Monoclinic Ir3Rh3Al8 from first principles

Ir3Rh3Al8 was modelled from Ir3Al4 (R-3m) by replacing 50% of the Ir by Rh in an ordered pattern.

Method
We optimised the atoms and lattice with plane-wave r2SCAN in VASP, keeping the symmetry. For comparison we relaxed it with PBEsol (GPAW) and the machine-learned potential PET-MAD-S 1.6.

Computing times, on virtual CPUs of a shared Intel Xeon server
Method | k-points | One run
r2SCAN (VASP) | 8×5×5 | not given
r2SCAN (GPAW) | 8×5×5 | 7.5 min on 8 CPUs
PBEsol (GPAW) | 8×5×5 | 3.2 min on 8 CPUs
r2SCAN+rVV10 (VASP) | 8×5×5 | not given
PET-MAD-S 1.6 | n/a | under 1 s on 1 CPU
PBEsol+DMFT (w2dynamics) | 8×6×6 | not given
One run is the wall time to compute the 14-atom cell from scratch, at fixed geometry with those k-points, plus any analysis of its bands, orbitals and charges, which differs between methods. DMFT's k-points and times are for primitive cells, which can have fewer atoms, and one run covers its bands and all the iterations of its loop.

The density of states is a broadened average over interpolated bands, and can be 20% or more from the value at the Fermi level itself.

Structure
The crystal is monoclinic (Pm). Its primitive cell in POSCAR format:
Ir3Rh3Al8
1.0
2.1003 3.6379 0
-2.103 1.2142 6.7319
6.3051 -3.6403 -0.0017
Al Ir Rh
8 3 3
Direct
0 0.3874 0.1314
0.5 0.3873 0.627
0 0.6125 0.8705
0.5 0.6128 0.3714
0.5 0.1455 0.8808
0 0.1471 0.3833
0.5 0.8536 0.1177
0 0.8546 0.6182
0 0.9982 0.9988
0.5 0.9987 0.5001
0.5 0.2444 0.2477
0 0.758 0.2522
0.5 0.7571 0.7527
0 0.2428 0.7481

Stability
At 0 K, PET-MAD-S 1.6 finds no imaginary vibration in a supercell of 28 atoms. Its r2SCAN energy of mixing from Ir3Al4 and Rh3Al4 in the R-3m structure is +14 meV/atom.

Properties
Property | Method and value
Formation energy (eV/atom) | r2SCAN gives −0.953, PBEsol gives −0.834, PET-MAD-S 1.6 gives −0.928
Volume per atom (Å³) | r2SCAN gives 14.70, PBEsol gives 14.71, PET-MAD-S 1.6 gives 14.74
Bulk modulus (GPa) | PET-MAD-S 1.6 gives 163
Density of states within 0.4 eV of E_F (states/eV per atom) | r2SCAN gives 0.39, PBEsol gives 0.41

It has no band gap in r2SCAN, and the states at the Fermi level are mainly Ir d and Rh d. Dynamical mean-field theory (PBEsol+DMFT in w2dynamics; U = 4.5 eV and J = 0.67 eV on Rh d) describes the paramagnet at 600 K. Such results depend on U and J. The paramagnet is a Fermi liquid. It has a mass enhancement of 1.0 and no large unscreened d moment.